Relaxed structures: TiC

In TiC, one C atom in 16 was replaced by B, N or As. All runs used one cell of 32 atoms, in which the atoms and the lattice relaxed.

B substituting for C in TiC (F-43m), 1 in 16, spin-polarized, relaxed in PBEsol (GPAW):
{"group": "I-43m", "cell": {"a": 9.405}, "sites": [["B", "2a", 0, 0, 0], ["C", "6b", 0, 0, 0.5], ["C", "24g", 0.0001, 0.2522, 0.7478], ["Ti", "8c", 0.1311, 0.1311, 0.8689], ["Ti", "24g", 0.1237, 0.1237, 0.3743]]}

N substituting for C in TiC (F-43m), 1 in 16, relaxed in PBEsol (GPAW):
{"group": "I-43m", "cell": {"a": 9.357}, "sites": [["C", "6b", 0, 0, 0.5], ["C", "24g", 0.001, 0.2485, 0.7515], ["N", "2a", 0, 0, 0], ["Ti", "8c", 0.1234, 0.1234, 0.8766], ["Ti", "24g", 0.1248, 0.3748, 0.6252]]}

As substituting for C in TiC (F-43m), 1 in 16, spin-polarized, relaxed in PBEsol (GPAW):
{"group": "I-43m", "cell": {"a": 9.481}, "sites": [["As", "2a", 0, 0, 0], ["C", "6b", 0, 0, 0.5], ["C", "24g", 0.0021, 0.2546, 0.2546], ["Ti", "8c", 0.1488, 0.1488, 0.8512], ["Ti", "24g", 0.1223, 0.1223, 0.3749]]}
